Relaxed structures: Nb4AlGeC2

In Nb4AlGeC2, every Nb atom was replaced by Ti, Mo or W. Each began in the structure of Nb4AlGeC2, and the atoms and the lattice relaxed within its symmetry.

Nb4AlGeC2 (P-6m2), relaxed in r2SCAN (our DFT code):
{"group": "P-6m2", "cell": {"a": 3.179, "c": 13.222}, "sites": [["Al", "1a", 0, 0, 0], ["C", "2i", "2/3", "1/3", 0.2569], ["Ge", "1d", "1/3", "2/3", 0.5], ["Nb", "2g", 0, 0, 0.3488], ["Nb", "2h", "1/3", "2/3", 0.1665]]}

Nb4AlGeC2 (P-6m2), relaxed in PBEsol (our DFT code):
{"group": "P-6m2", "cell": {"a": 3.151, "c": 13.205}, "sites": [["Al", "1a", 0, 0, 0], ["C", "2i", "2/3", "1/3", 0.2563], ["Ge", "1d", "1/3", "2/3", 0.5], ["Nb", "2g", 0, 0, 0.348], ["Nb", "2h", "1/3", "2/3", 0.1664]]}

Nb4AlGeC2 (P-6m2), relaxed in mBEEF (VASP):
{"group": "P-6m2", "cell": {"a": 3.153, "c": 13.162}, "sites": [["Al", "1a", 0, 0, 0], ["C", "2i", "2/3", "1/3", 0.2565], ["Ge", "1d", "1/3", "2/3", 0.5], ["Nb", "2g", 0, 0, 0.3483], ["Nb", "2h", "1/3", "2/3", 0.1664]]}

Nb4AlGeC2 (P-6m2), relaxed in HSEsol (our DFT code):
{"group": "P-6m2", "cell": {"a": 3.145, "c": 13.099}, "sites": [["Al", "1a", 0, 0, 0], ["C", "2i", "2/3", "1/3", 0.2567], ["Ge", "1d", "1/3", "2/3", 0.5], ["Nb", "2g", 0, 0, 0.3481], ["Nb", "2h", "1/3", "2/3", 0.1667]]}

Nb4AlGeC2 (P-6m2), relaxed in HSE06 (our DFT code):
{"group": "P-6m2", "cell": {"a": 3.163, "c": 13.165}, "sites": [["Al", "1a", 0, 0, 0], ["C", "2i", "2/3", "1/3", 0.2565], ["Ge", "1d", "1/3", "2/3", 0.5], ["Nb", "2g", 0, 0, 0.3478], ["Nb", "2h", "1/3", "2/3", 0.1667]]}

Ti4AlGeC2 (P-6m2), relaxed in r2SCAN (our DFT code):
{"group": "P-6m2", "cell": {"a": 3.069, "c": 13.315}, "sites": [["Al", "1a", 0, 0, 0], ["C", "2i", "2/3", "1/3", 0.2561], ["Ge", "1d", "1/3", "2/3", 0.5], ["Ti", "2g", 0, 0, 0.3424], ["Ti", "2h", "1/3", "2/3", 0.1701]]}

Ti4AlGeC2 (P-6m2), relaxed in PBEsol (our DFT code):
{"group": "P-6m2", "cell": {"a": 3.046, "c": 13.252}, "sites": [["Al", "1a", 0, 0, 0], ["C", "2i", "2/3", "1/3", 0.2559], ["Ge", "1d", "1/3", "2/3", 0.5], ["Ti", "2g", 0, 0, 0.3424], ["Ti", "2h", "1/3", "2/3", 0.1702]]}

Ti4AlGeC2 (P-6m2), relaxed in mBEEF (VASP):
{"group": "P-6m2", "cell": {"a": 3.056, "c": 13.243}, "sites": [["Al", "1a", 0, 0, 0], ["C", "2i", "2/3", "1/3", 0.2557], ["Ge", "1d", "1/3", "2/3", 0.5], ["Ti", "2g", 0, 0, 0.3426], ["Ti", "2h", "1/3", "2/3", 0.1694]]}

Ti4AlGeC2 (P-6m2), relaxed in HSE06 (our DFT code):
{"group": "P-6m2", "cell": {"a": 3.055, "c": 13.267}, "sites": [["Al", "1a", 0, 0, 0], ["C", "2i", "2/3", "1/3", 0.2561], ["Ge", "1d", "1/3", "2/3", 0.5], ["Ti", "2g", 0, 0, 0.3425], ["Ti", "2h", "1/3", "2/3", 0.171]]}

Mo4AlGeC2 (P-6m2), relaxed in PBEsol (our DFT code):
{"group": "P-6m2", "cell": {"a": 3.049, "c": 12.97}, "sites": [["Al", "1a", 0, 0, 0], ["C", "2i", "2/3", "1/3", 0.2544], ["Ge", "1d", "1/3", "2/3", 0.5], ["Mo", "2g", 0, 0, 0.3447], ["Mo", "2h", "1/3", "2/3", 0.1663]]}

Mo4AlGeC2 (P-6m2), relaxed in mBEEF (VASP):
{"group": "P-6m2", "cell": {"a": 3.05, "c": 12.951}, "sites": [["Al", "1a", 0, 0, 0], ["C", "2i", "2/3", "1/3", 0.2547], ["Ge", "1d", "1/3", "2/3", 0.5], ["Mo", "2g", 0, 0, 0.3453], ["Mo", "2h", "1/3", "2/3", 0.1666]]}

Mo4AlGeC2 (P-6m2), relaxed in HSE06 (our DFT code):
{"group": "P-6m2", "cell": {"a": 3.06, "c": 12.908}, "sites": [["Al", "1a", 0, 0, 0], ["C", "2i", "2/3", "1/3", 0.2548], ["Ge", "1d", "1/3", "2/3", 0.5], ["Mo", "2g", 0, 0, 0.3446], ["Mo", "2h", "1/3", "2/3", 0.1679]]}

W4AlGeC2 (P-6m2), relaxed in PBEsol (our DFT code):
{"group": "P-6m2", "cell": {"a": 3.057, "c": 12.99}, "sites": [["Al", "1a", 0, 0, 0], ["C", "2i", "2/3", "1/3", 0.255], ["Ge", "1d", "1/3", "2/3", 0.5], ["W", "2g", 0, 0, 0.3455], ["W", "2h", "1/3", "2/3", 0.1659]]}

W4AlGeC2 (P-6m2), relaxed in mBEEF (VASP):
{"group": "P-6m2", "cell": {"a": 3.041, "c": 12.971}, "sites": [["Al", "1a", 0, 0, 0], ["C", "2i", "2/3", "1/3", 0.2551], ["Ge", "1d", "1/3", "2/3", 0.5], ["W", "2g", 0, 0, 0.346], ["W", "2h", "1/3", "2/3", 0.166]]}

W4AlGeC2 (P-6m2), relaxed in HSEsol (our DFT code):
{"group": "P-6m2", "cell": {"a": 3.052, "c": 12.881}, "sites": [["Al", "1a", 0, 0, 0], ["C", "2i", "2/3", "1/3", 0.2558], ["Ge", "1d", "1/3", "2/3", 0.5], ["W", "2g", 0, 0, 0.3462], ["W", "2h", "1/3", "2/3", 0.1677]]}

W4AlGeC2 (P-6m2), relaxed in HSE06 (our DFT code):
{"group": "P-6m2", "cell": {"a": 3.069, "c": 12.939}, "sites": [["Al", "1a", 0, 0, 0], ["C", "2i", "2/3", "1/3", 0.2557], ["Ge", "1d", "1/3", "2/3", 0.5], ["W", "2g", 0, 0, 0.3458], ["W", "2h", "1/3", "2/3", 0.1677]]}

Mo4AlGeC2 (P-6m2), held on the lattice of Nb4AlGeC2, relaxed in r2SCAN (our DFT code):
{"group": "P-6m2", "cell": {"a": 3.179, "c": 13.223}, "sites": [["Al", "1a", 0, 0, 0], ["C", "2i", "2/3", "1/3", 0.2569], ["Ge", "1d", "1/3", "2/3", 0.5], ["Mo", "2g", 0, 0, 0.3441], ["Mo", "2h", "1/3", "2/3", 0.1731]]}

Mo4AlGeC2 (P-6m2), held on the lattice of Nb4AlGeC2, relaxed in PBEsol (our DFT code):
{"group": "P-6m2", "cell": {"a": 3.151, "c": 13.205}, "sites": [["Al", "1a", 0, 0, 0], ["C", "2i", "2/3", "1/3", 0.2565], ["Ge", "1d", "1/3", "2/3", 0.5], ["Mo", "2g", 0, 0, 0.3431], ["Mo", "2h", "1/3", "2/3", 0.1724]]}

Mo4AlGeC2 (P-6m2), held on the lattice of Nb4AlGeC2, relaxed in mBEEF (VASP):
{"group": "P-6m2", "cell": {"a": 3.153, "c": 13.162}, "sites": [["Al", "1a", 0, 0, 0], ["C", "2i", "2/3", "1/3", 0.2565], ["Ge", "1d", "1/3", "2/3", 0.5], ["Mo", "2g", 0, 0, 0.3437], ["Mo", "2h", "1/3", "2/3", 0.1726]]}

Mo4AlGeC2 (P-6m2), held on the lattice of Nb4AlGeC2, relaxed in HSE06 (our DFT code):
{"group": "P-6m2", "cell": {"a": 3.163, "c": 13.161}, "sites": [["Al", "1a", 0, 0, 0], ["C", "2i", "2/3", "1/3", 0.257], ["Ge", "1d", "1/3", "2/3", 0.5], ["Mo", "2g", 0, 0, 0.3439], ["Mo", "2h", "1/3", "2/3", 0.1741]]}
